Relaxed structures: Si3C2Ge

In Si3C2Ge, one Ge atom in 4 was replaced by Sn or Bi. All runs used one cell of 24 atoms, in which the atoms and the lattice relaxed.

Si3C2Ge (P2), relaxed in r2SCAN (VASP):
{"group": "P2", "cell": {"a": 4.735, "b": 4.773, "c": 7.464, "beta": 108.49}, "sites": [["C", "1a", 0, 0.5, 0], ["C", "1c", 0.5, 0, 0], ["C", "2e", 0.157, 0, 0.314], ["Ge", "2e", 0.3318, 0.5, 0.6636], ["Si", "1b", 0, 0.1768, 0.5], ["Si", "1d", 0.5, 0.8233, 0.5], ["Si", "2e", 0.1503, 0.7617, 0.8523], ["Si", "2e", 0.298, 0.2383, 0.1477]]}

Si3C2Ge (P2), relaxed in PBEsol (VASP):
{"group": "P2", "cell": {"a": 4.717, "b": 4.768, "c": 7.45, "beta": 108.45}, "sites": [["C", "1a", 0, 0.5, 0], ["C", "1c", 0.5, 0, 0], ["C", "2e", 0.1562, 0, 0.3125], ["Ge", "2e", 0.331, 0.5, 0.6618], ["Si", "1b", 0, 0.1708, 0.5], ["Si", "1d", 0.5, 0.8294, 0.5], ["Si", "2e", 0.1503, 0.7627, 0.8536], ["Si", "2e", 0.2966, 0.2372, 0.1464]]}

Sn substituting for Ge in Si3C2Ge (P2), 1 in 4, relaxed in r2SCAN (VASP):
24
Lattice="4.7377 -0.0017 4.8108 -4.7472 0.0017 4.8202 2.3739 -7.1489 -0.0023" pbc="T T T"
Si 1.317 -6.108 1.143
Si 1.054 -1.026 1.17
C 2.369 -7.134 2.411
Ge -0.004 -4.771 2.404
Ge 2.37 -2.402 2.402
Si -1.058 -1.039 3.64
Si -1.319 -6.117 3.662
Si 3.402 -6.141 3.732
Si 3.686 -1.067 3.681
Si 1.184 -3.593 3.945
C -2.376 -4.951 4.814
C 2.369 -4.907 4.816
C 0.003 -2.222 4.76
C -2.376 -0.021 4.797
C 2.367 -0.033 4.834
C 4.73 -2.214 4.867
Si -1.26 -3.488 5.529
Si 3.55 -3.59 5.676
Si 1.337 -6.151 5.905
Si 1.047 -1.08 5.952
Sn 0.002 -4.653 7.226
Ge 2.362 -2.415 7.223
C -0.002 -0.033 7.217
Si 1.249 -3.482 8.927

Sn substituting for Ge in Si3C2Ge (P2), 1 in 4, relaxed in PBEsol (VASP):
24
Lattice="4.6976 -0.0003 4.8048 -4.7113 0.0004 4.8184 2.3528 -7.1426 -0.0034" pbc="T T T"
Si 1.314 -6.119 1.134
Si 1.049 -1.014 1.164
C 2.361 -7.123 2.41
Ge -0.009 -4.766 2.401
Ge 2.361 -2.423 2.403
Si -1.043 -1.024 3.645
Si -1.323 -6.131 3.661
Si 3.372 -6.149 3.75
Si 3.658 -1.054 3.689
Si 1.17 -3.597 3.964
C 0.007 -2.212 4.747
C -2.36 -4.972 4.807
C 2.345 -4.908 4.814
C -2.364 -0.025 4.792
C 2.35 -0.033 4.832
C 4.685 -2.197 4.872
Si -1.261 -3.477 5.465
Si 3.518 -3.585 5.646
Si 1.32 -6.16 5.882
Si 1.022 -1.064 5.932
Sn -0.002 -4.614 7.223
Ge 2.329 -2.424 7.213
C -0.02 -0.032 7.208
Si 1.244 -3.464 8.975

Bi substituting for Ge in Si3C2Ge (P2), 1 in 4, relaxed in r2SCAN (VASP):
24
Lattice="4.7636 -0.0015 4.8114 -4.7705 0.0022 4.8182 2.3864 -7.1686 -0.0022" pbc="T T T"
Si 1.326 -6.122 1.134
Si 1.046 -1.021 1.153
C 2.377 -7.153 2.394
Ge -0.005 -4.79 2.4
Ge 2.373 -2.373 2.401
Si -1.328 -6.129 3.67
Si 3.715 -1.061 3.687
Si -1.039 -1.025 3.668
Si 3.34 -6.235 3.811
Si 1.193 -3.595 3.926
C -2.387 -4.935 4.813
C 2.384 -4.873 4.815
C 0.008 -2.267 4.769
C -2.403 -0.015 4.797
C 2.395 -0.035 4.833
C 4.753 -2.24 4.857
Si -1.289 -3.478 5.537
Si 3.566 -3.58 5.697
Si 1.428 -6.242 5.821
Si 1.038 -1.065 5.933
Bi 0.006 -4.756 7.228
Ge 2.388 -2.368 7.225
C 0.003 -0.028 7.231
Si 1.283 -3.46 8.913

Bi substituting for Ge in Si3C2Ge (P2), 1 in 4, relaxed in PBEsol (VASP):
24
Lattice="4.7476 -0.0015 4.8051 -4.7538 0.0025 4.8113 2.3783 -7.1593 -0.0022" pbc="T T T"
Si 1.326 -6.124 1.129
Si 1.04 -1.012 1.151
C 2.375 -7.139 2.396
Ge -0.006 -4.78 2.398
Ge 2.366 -2.384 2.397
Si -1.33 -6.134 3.668
Si 3.703 -1.053 3.686
Si -1.034 -1.021 3.66
Si 3.339 -6.226 3.802
Si 1.19 -3.596 3.941
C -2.379 -4.95 4.806
C 2.376 -4.886 4.809
C 0.015 -2.248 4.757
C -2.391 -0.02 4.79
C 2.383 -0.035 4.827
C 4.73 -2.223 4.856
Si -1.291 -3.464 5.487
Si 3.555 -3.582 5.666
Si 1.415 -6.237 5.818
Si 1.034 -1.062 5.924
Bi 0.01 -4.708 7.218
Ge 2.379 -2.383 7.215
C -0.001 -0.03 7.216
Si 1.288 -3.445 8.947
